Crystal record: InScNiO4 (I4mm)

InScNiO4 was derived from LaScNiO4 (I4mm; itself made from La2NiO4 by substitution) by replacing La by In.

PBEsol: plane-wave DFT (VASP), gave the structure
MACE-MPA-0: machine-learned potential, relaxed for itself

Computing times, on virtual CPUs of a shared server
Method | k-points | One run
PBEsol (VASP) | 11×11×11 | 1.7 min on 6 CPUs
MACE-MPA-0 | n/a | under 1 s on 1 CPU
One run is the wall time to compute the 7-atom cell from scratch, at fixed geometry with those k-points, plus any analysis of its bands, orbitals and charges, which differs between methods.

A machine-learned potential finds that this structure, once disturbed, distorts and gains at least 337 meV per atom. The density of states is a broadened average over interpolated bands, and can be 20% or more from the value at the Fermi level itself. PBEsol often misses the gap of magnetic compounds like this one. The spins were started parallel, and another order may lie lower.

Property | PBEsol | MACE-MPA-0
Formation energy (eV/atom) | −1.706 | n/a
Spin moment per atom (μB) | 0.07 | n/a
Volume per atom (Å³) | 10.83 | 11.74
Density of states at E_F (states/eV per atom) | 0.26 | n/a

It has no band gap in PBEsol, and the states at the Fermi level are mainly Ni d and O p.

At 0 K, MACE-MPA-0 finds it unstable, with imaginary vibration at the zone centre (down to 206i cm⁻¹).

data_InScNiO4
_symmetry_space_group_name_H-M 'I4mm'
_symmetry_Int_Tables_number 107
_cell_length_a 3.663
_cell_length_b 3.663
_cell_length_c 11.302
_cell_angle_alpha 90
_cell_angle_beta 90
_cell_angle_gamma 90
loop_
_atom_site_label
_atom_site_fract_x
_atom_site_fract_y
_atom_site_fract_z
O1 0 0 0.8231
O2 0 0 0.1883
O3 0 0.5 0.4916
Sc1 0 0 0.3638
Ni1 0 0 0.9998
In1 0 0 0.6418